Relaxed structures: AsSeCl

In AsSeCl, every Se atom was replaced by S or Te. Each began in the structure of AsSeCl, and the atoms and the lattice relaxed within its symmetry.

AsSeCl (P63mc), relaxed in LDA (VASP):
{"group": "P6_3mc", "cell": {"a": 3.662, "c": 11.673}, "sites": [["As", "2b", "1/3", "2/3", 0.9991], ["Cl", "2a", 0, 0, 0.1406], ["Se", "2b", "1/3", "2/3", 0.3743]]}

AsSCl (P63mc), relaxed in LDA (VASP):
{"group": "P6_3mc", "cell": {"a": 3.561, "c": 11.557}, "sites": [["As", "2b", "1/3", "2/3", 0.995], ["Cl", "2a", 0, 0, 0.14], ["S", "2b", "1/3", "2/3", 0.3791]]}

AsSCl (P63mc), relaxed in r2SCAN+D3(BJ) (VASP):
{"group": "P6_3mc", "cell": {"a": 3.595, "c": 11.964}, "sites": [["As", "2b", "1/3", "2/3", 0.9944], ["Cl", "2a", 0, 0, 0.1366], ["S", "2b", "1/3", "2/3", 0.3831]]}

AsTeCl (P63mc), relaxed in rev-vdW-DF2 (Quantum ESPRESSO) (doubtful):
{"group": "P6_3mc", "cell": {"a": 3.914, "c": 12.224}, "sites": [["As", "2b", "1/3", "2/3", 0.0035], ["Cl", "2a", 0, 0, 0.1395], ["Te", "2b", "1/3", "2/3", 0.371]]}

AsTeCl (P63mc), relaxed in LDA (VASP):
{"group": "P6_3mc", "cell": {"a": 3.841, "c": 11.885}, "sites": [["As", "2b", "1/3", "2/3", 0.0046], ["Cl", "2a", 0, 0, 0.1399], ["Te", "2b", "1/3", "2/3", 0.3695]]}

AsTeCl (P63mc), held on the lattice of AsSeCl, relaxed in rev-vdW-DF2 (Quantum ESPRESSO):
{"group": "P6_3mc", "cell": {"a": 3.73, "c": 12.078}, "sites": [["As", "2b", "1/3", "2/3", 0.0026], ["Cl", "2a", 0, 0, 0.1469], ["Te", "2b", "1/3", "2/3", 0.3644]]}

AsTeCl (P63mc), held on the lattice of AsSeCl, relaxed in LDA (VASP):
{"group": "P6_3mc", "cell": {"a": 3.662, "c": 11.677}, "sites": [["As", "2b", "1/3", "2/3", 0.0036], ["Cl", "2a", 0, 0, 0.1481], ["Te", "2b", "1/3", "2/3", 0.3623]]}

AsTeCl (P63mc), held on the lattice of AsSeCl, relaxed in r2SCAN+D3(BJ) (VASP):
{"group": "P6_3mc", "cell": {"a": 3.698, "c": 12.106}, "sites": [["As", "2b", "1/3", "2/3", 0.0024], ["Cl", "2a", 0, 0, 0.145], ["Te", "2b", "1/3", "2/3", 0.3666]]}
